Relaxed structures: Li2W2O7

Biaxial strain was applied to Li2W2O7 in the (001) plane. Positive strain is tensile. The atoms and the rest of the lattice relaxed, so that the only stress is the imposed one.

Li2W2O7 (P-1), relaxed in r2SCAN (VASP):
{"group": "P-1", "cell": {"a": 5.072, "b": 7.048, "c": 8.343, "alpha": 69.6, "beta": 77.37, "gamma": 84.82}, "sites": [["Li", "2i", 0.1388, 0.0028, 0.2677], ["Li", "2i", 0.3116, 0.7401, 0.9037], ["O", "2i", 0.0519, 0.6072, 0.1303], ["O", "2i", 0.0813, 0.211, 0.369], ["O", "2i", 0.1789, 0.0209, 0.8201], ["O", "2i", 0.1799, 0.4148, 0.576], ["O", "2i", 0.3515, 0.7521, 0.2996], ["O", "2i", 0.3549, 0.1858, 0.038], ["O", "2i", 0.4578, 0.562, 0.7668], ["W", "2i", 0.1884, 0.4521, 0.335], ["W", "2i", 0.3009, 0.2471, 0.8229]]}

Li2W2O7 (P-1), relaxed in PBEsol (Quantum ESPRESSO):
{"group": "P-1", "cell": {"a": 5.059, "b": 7.04, "c": 8.332, "alpha": 69.65, "beta": 77.63, "gamma": 85.15}, "sites": [["Li", "2i", 0.1414, 0.0008, 0.2684], ["Li", "2i", 0.308, 0.7402, 0.9024], ["O", "2i", 0.0496, 0.6071, 0.1305], ["O", "2i", 0.0811, 0.2116, 0.3676], ["O", "2i", 0.1777, 0.0216, 0.8197], ["O", "2i", 0.1788, 0.4143, 0.5764], ["O", "2i", 0.351, 0.7506, 0.3009], ["O", "2i", 0.3573, 0.1858, 0.0385], ["O", "2i", 0.4575, 0.5603, 0.7668], ["W", "2i", 0.1877, 0.4539, 0.3351], ["W", "2i", 0.3016, 0.2484, 0.823]]}

Li2W2O7 (P-1), relaxed in optB88-vdW (CP2K):
{"group": "P-1", "cell": {"a": 5.075, "b": 7.117, "c": 8.259, "alpha": 69.26, "beta": 78.32, "gamma": 86.04}, "sites": [["Li", "2i", 0.1397, 0.9922, 0.2834], ["Li", "2i", 0.3008, 0.7423, 0.8959], ["O", "2i", 0.0437, 0.6058, 0.1277], ["O", "2i", 0.0643, 0.2121, 0.3732], ["O", "2i", 0.1763, 0.026, 0.8181], ["O", "2i", 0.1798, 0.4169, 0.5762], ["O", "2i", 0.3522, 0.7483, 0.2975], ["O", "2i", 0.3575, 0.183, 0.0427], ["O", "2i", 0.4678, 0.5631, 0.7656], ["W", "2i", 0.1819, 0.4519, 0.3342], ["W", "2i", 0.303, 0.248, 0.8247]]}

Li2W2O7 (P-1), -2% biaxial strain in the (001) plane, relaxed in r2SCAN (VASP):
{"group": "P-1", "cell": {"a": 4.972, "b": 6.903, "c": 8.494, "alpha": 70.3, "beta": 77.48, "gamma": 84.75}, "sites": [["Li", "2i", 0.1483, 0.0091, 0.2558], ["Li", "2i", 0.302, 0.7332, 0.9099], ["O", "2i", 0.055, 0.5991, 0.1362], ["O", "2i", 0.0785, 0.2027, 0.3713], ["O", "2i", 0.1735, 0.0162, 0.8259], ["O", "2i", 0.1814, 0.4116, 0.5761], ["O", "2i", 0.3502, 0.7531, 0.3002], ["O", "2i", 0.3592, 0.1948, 0.0324], ["O", "2i", 0.4517, 0.5698, 0.7608], ["W", "2i", 0.1892, 0.4462, 0.3409], ["W", "2i", 0.2988, 0.2494, 0.8235]]}

Li2W2O7 (P-1), -2% biaxial strain in the (001) plane, relaxed in PBEsol (Quantum ESPRESSO):
{"group": "P-1", "cell": {"a": 4.957, "b": 6.899, "c": 8.485, "alpha": 70.19, "beta": 77.7, "gamma": 85.14}, "sites": [["Li", "2i", 0.1476, 0.0058, 0.26], ["Li", "2i", 0.3018, 0.7326, 0.9089], ["O", "2i", 0.0535, 0.5993, 0.1362], ["O", "2i", 0.0769, 0.2028, 0.3715], ["O", "2i", 0.1726, 0.0161, 0.8257], ["O", "2i", 0.1804, 0.4109, 0.5767], ["O", "2i", 0.3504, 0.7514, 0.3011], ["O", "2i", 0.36, 0.1941, 0.0334], ["O", "2i", 0.4518, 0.5683, 0.7609], ["W", "2i", 0.1883, 0.4479, 0.3411], ["W", "2i", 0.2987, 0.25, 0.824]]}

Li2W2O7 (P-1), -2% biaxial strain in the (001) plane, relaxed in optB88-vdW (CP2K):
{"group": "P-1", "cell": {"a": 4.973, "b": 6.98, "c": 8.43, "alpha": 69.94, "beta": 78.42, "gamma": 86.12}, "sites": [["Li", "2i", 0.1462, 0.9994, 0.2722], ["Li", "2i", 0.2945, 0.7318, 0.9044], ["O", "2i", 0.0457, 0.5986, 0.1343], ["O", "2i", 0.061, 0.2059, 0.3743], ["O", "2i", 0.1717, 0.0192, 0.8254], ["O", "2i", 0.1804, 0.4116, 0.5767], ["O", "2i", 0.3515, 0.7497, 0.2987], ["O", "2i", 0.3611, 0.1925, 0.0364], ["O", "2i", 0.4626, 0.5685, 0.7606], ["W", "2i", 0.1823, 0.4474, 0.3403], ["W", "2i", 0.3005, 0.249, 0.8255]]}

Li2W2O7 (P-1), -1% biaxial strain in the (001) plane, relaxed in r2SCAN (VASP):
{"group": "P-1", "cell": {"a": 5.023, "b": 6.973, "c": 8.419, "alpha": 69.86, "beta": 77.3, "gamma": 84.75}, "sites": [["Li", "2i", 0.1401, 0.0027, 0.2641], ["Li", "2i", 0.3082, 0.7367, 0.9062], ["O", "2i", 0.0537, 0.6027, 0.1331], ["O", "2i", 0.0802, 0.2061, 0.3708], ["O", "2i", 0.1767, 0.0186, 0.8233], ["O", "2i", 0.1803, 0.413, 0.5761], ["O", "2i", 0.3507, 0.752, 0.2997], ["O", "2i", 0.3559, 0.1898, 0.036], ["O", "2i", 0.4543, 0.566, 0.7637], ["W", "2i", 0.1887, 0.4489, 0.3381], ["W", "2i", 0.2996, 0.2484, 0.8238]]}

Li2W2O7 (P-1), -1% biaxial strain in the (001) plane, relaxed in PBEsol (Quantum ESPRESSO):
{"group": "P-1", "cell": {"a": 5.008, "b": 6.969, "c": 8.407, "alpha": 69.92, "beta": 77.65, "gamma": 85.14}, "sites": [["Li", "2i", 0.1442, 0.0029, 0.2646], ["Li", "2i", 0.3049, 0.7366, 0.9056], ["O", "2i", 0.0516, 0.6032, 0.1333], ["O", "2i", 0.0794, 0.2072, 0.3697], ["O", "2i", 0.175, 0.019, 0.8227], ["O", "2i", 0.1795, 0.4127, 0.5766], ["O", "2i", 0.3507, 0.751, 0.301], ["O", "2i", 0.3585, 0.1897, 0.036], ["O", "2i", 0.4545, 0.5642, 0.7639], ["W", "2i", 0.1881, 0.4509, 0.3381], ["W", "2i", 0.3001, 0.2492, 0.8236]]}

Li2W2O7 (P-1), -1% biaxial strain in the (001) plane, relaxed in optB88-vdW (CP2K):
{"group": "P-1", "cell": {"a": 5.024, "b": 7.051, "c": 8.339, "alpha": 69.59, "beta": 78.41, "gamma": 86.12}, "sites": [["Li", "2i", 0.1436, 0.996, 0.2776], ["Li", "2i", 0.2973, 0.737, 0.8995], ["O", "2i", 0.0452, 0.603, 0.1306], ["O", "2i", 0.0622, 0.2091, 0.3737], ["O", "2i", 0.1743, 0.022, 0.822], ["O", "2i", 0.18, 0.4143, 0.5766], ["O", "2i", 0.352, 0.7492, 0.2983], ["O", "2i", 0.3595, 0.1892, 0.0391], ["O", "2i", 0.4651, 0.5659, 0.7624], ["W", "2i", 0.1821, 0.4498, 0.3371], ["W", "2i", 0.3017, 0.2484, 0.8248]]}

Li2W2O7 (P-1), +1% biaxial strain in the (001) plane, relaxed in r2SCAN (VASP):
{"group": "P-1", "cell": {"a": 5.124, "b": 7.114, "c": 8.289, "alpha": 69.39, "beta": 77.35, "gamma": 84.75}, "sites": [["Li", "2i", 0.1393, 0.0025, 0.2676], ["Li", "2i", 0.3138, 0.7415, 0.9031], ["O", "2i", 0.0502, 0.6106, 0.1285], ["O", "2i", 0.0833, 0.2151, 0.3662], ["O", "2i", 0.1792, 0.416, 0.5757], ["O", "2i", 0.1814, 0.0228, 0.8178], ["O", "2i", 0.3524, 0.7521, 0.2999], ["O", "2i", 0.3542, 0.1834, 0.0389], ["O", "2i", 0.461, 0.5589, 0.7692], ["W", "2i", 0.1883, 0.4544, 0.3326], ["W", "2i", 0.3024, 0.2465, 0.8214]]}

Li2W2O7 (P-1), +1% biaxial strain in the (001) plane, relaxed in PBEsol (Quantum ESPRESSO):
{"group": "P-1", "cell": {"a": 5.109, "b": 7.11, "c": 8.264, "alpha": 69.39, "beta": 77.64, "gamma": 85.14}, "sites": [["Li", "2i", 0.1396, 0.9999, 0.2704], ["Li", "2i", 0.3108, 0.7428, 0.8996], ["O", "2i", 0.0477, 0.611, 0.1279], ["O", "2i", 0.0823, 0.2162, 0.3649], ["O", "2i", 0.1781, 0.4156, 0.5762], ["O", "2i", 0.1806, 0.0238, 0.8171], ["O", "2i", 0.3514, 0.7505, 0.3009], ["O", "2i", 0.3564, 0.1826, 0.0403], ["O", "2i", 0.4609, 0.5566, 0.7694], ["W", "2i", 0.1871, 0.4567, 0.3321], ["W", "2i", 0.3034, 0.2476, 0.822]]}

Li2W2O7 (P-1), +1% biaxial strain in the (001) plane, relaxed in optB88-vdW (CP2K):
{"group": "P-1", "cell": {"a": 5.126, "b": 7.194, "c": 8.162, "alpha": 68.97, "beta": 78.41, "gamma": 86.12}, "sites": [["Li", "2i", 0.1383, 0.9895, 0.2871], ["Li", "2i", 0.3022, 0.7462, 0.8906], ["O", "2i", 0.0406, 0.6084, 0.1238], ["O", "2i", 0.0642, 0.2164, 0.3716], ["O", "2i", 0.1775, 0.0297, 0.8165], ["O", "2i", 0.1795, 0.4187, 0.5762], ["O", "2i", 0.3527, 0.7481, 0.2967], ["O", "2i", 0.3573, 0.1797, 0.047], ["O", "2i", 0.4721, 0.5584, 0.7704], ["W", "2i", 0.1808, 0.4548, 0.3307], ["W", "2i", 0.3051, 0.2478, 0.8252]]}

Li2W2O7 (P-1), +2% biaxial strain in the (001) plane, relaxed in r2SCAN (VASP):
{"group": "P-1", "cell": {"a": 5.175, "b": 7.184, "c": 8.208, "alpha": 69.05, "beta": 77.34, "gamma": 84.74}, "sites": [["Li", "2i", 0.1364, 0.9989, 0.2728], ["Li", "2i", 0.3145, 0.7466, 0.8982], ["O", "2i", 0.0486, 0.6137, 0.1252], ["O", "2i", 0.0829, 0.2186, 0.3652], ["O", "2i", 0.1787, 0.4178, 0.5756], ["O", "2i", 0.1834, 0.0264, 0.815], ["O", "2i", 0.3531, 0.7513, 0.2994], ["O", "2i", 0.3532, 0.18, 0.042], ["O", "2i", 0.4646, 0.5564, 0.7716], ["W", "2i", 0.1875, 0.4565, 0.3297], ["W", "2i", 0.3039, 0.2464, 0.8212]]}

Li2W2O7 (P-1), +2% biaxial strain in the (001) plane, relaxed in PBEsol (Quantum ESPRESSO):
{"group": "P-1", "cell": {"a": 5.16, "b": 7.18, "c": 8.2, "alpha": 69.09, "beta": 77.64, "gamma": 85.14}, "sites": [["Li", "2i", 0.1376, 0.999, 0.2728], ["Li", "2i", 0.3139, 0.7454, 0.897], ["O", "2i", 0.046, 0.6147, 0.1253], ["O", "2i", 0.0833, 0.2203, 0.3631], ["O", "2i", 0.1777, 0.4173, 0.576], ["O", "2i", 0.1837, 0.0264, 0.8142], ["O", "2i", 0.3518, 0.7503, 0.3006], ["O", "2i", 0.355, 0.1795, 0.0423], ["O", "2i", 0.4643, 0.5534, 0.7719], ["W", "2i", 0.1867, 0.4593, 0.3294], ["W", "2i", 0.3049, 0.2471, 0.821]]}

Li2W2O7 (P-1), +2% biaxial strain in the (001) plane, relaxed in optB88-vdW (CP2K):
{"group": "P-1", "cell": {"a": 5.177, "b": 7.265, "c": 8.113, "alpha": 68.59, "beta": 78.29, "gamma": 86.12}, "sites": [["Li", "2i", 0.1357, 0.9885, 0.2888], ["Li", "2i", 0.3067, 0.7481, 0.8887], ["O", "2i", 0.0408, 0.6116, 0.1218], ["O", "2i", 0.066, 0.2195, 0.3707], ["O", "2i", 0.1781, 0.4197, 0.5763], ["O", "2i", 0.1798, 0.0312, 0.8151], ["O", "2i", 0.3544, 0.7482, 0.2967], ["O", "2i", 0.3548, 0.1781, 0.0484], ["O", "2i", 0.4743, 0.5555, 0.7719], ["W", "2i", 0.1808, 0.4566, 0.3286], ["W", "2i", 0.3055, 0.2473, 0.8242]]}

Li2W2O7 (P-1), +2% biaxial strain in the (001) plane, other dimensions held, relaxed in r2SCAN (VASP):
{"group": "P-1", "cell": {"a": 5.175, "b": 7.184, "c": 8.377, "alpha": 69.2, "beta": 77.1, "gamma": 84.75}, "sites": [["Li", "2i", 0.1398, 0.0043, 0.2666], ["Li", "2i", 0.3156, 0.7407, 0.9039], ["O", "2i", 0.05, 0.6132, 0.1314], ["O", "2i", 0.0861, 0.2199, 0.3628], ["O", "2i", 0.1778, 0.4156, 0.5744], ["O", "2i", 0.183, 0.0236, 0.8173], ["O", "2i", 0.3516, 0.1838, 0.0354], ["O", "2i", 0.355, 0.7525, 0.3001], ["O", "2i", 0.4637, 0.5562, 0.769], ["W", "2i", 0.1882, 0.4567, 0.3327], ["W", "2i", 0.3018, 0.2463, 0.8198]]}

Li2W2O7 (P-1), +2% biaxial strain in the (001) plane, other dimensions held, relaxed in PBEsol (Quantum ESPRESSO):
{"group": "P-1", "cell": {"a": 5.16, "b": 7.18, "c": 8.358, "alpha": 69.29, "beta": 77.42, "gamma": 85.14}, "sites": [["Li", "2i", 0.1407, 0.0038, 0.2654], ["Li", "2i", 0.3152, 0.7421, 0.9018], ["O", "2i", 0.0476, 0.6143, 0.1312], ["O", "2i", 0.0869, 0.2216, 0.36], ["O", "2i", 0.1767, 0.4151, 0.5748], ["O", "2i", 0.1834, 0.0245, 0.8158], ["O", "2i", 0.3535, 0.7511, 0.3015], ["O", "2i", 0.354, 0.1833, 0.0356], ["O", "2i", 0.4631, 0.5533, 0.7692], ["W", "2i", 0.1875, 0.4594, 0.3322], ["W", "2i", 0.3032, 0.2476, 0.8192]]}

Li2W2O7 (P-1), +2% biaxial strain in the (001) plane, other dimensions held, relaxed in optB88-vdW (CP2K):
{"group": "P-1", "cell": {"a": 5.177, "b": 7.265, "c": 8.273, "alpha": 68.89, "beta": 78.17, "gamma": 86.12}, "sites": [["Li", "2i", 0.1406, 0.9953, 0.2792], ["Li", "2i", 0.3088, 0.7441, 0.8951], ["O", "2i", 0.042, 0.6106, 0.1281], ["O", "2i", 0.068, 0.2205, 0.3677], ["O", "2i", 0.1776, 0.4183, 0.575], ["O", "2i", 0.1788, 0.0301, 0.816], ["O", "2i", 0.354, 0.1818, 0.041], ["O", "2i", 0.3565, 0.7493, 0.2976], ["O", "2i", 0.4743, 0.5558, 0.7691], ["W", "2i", 0.1809, 0.4561, 0.3316], ["W", "2i", 0.3039, 0.2481, 0.8217]]}
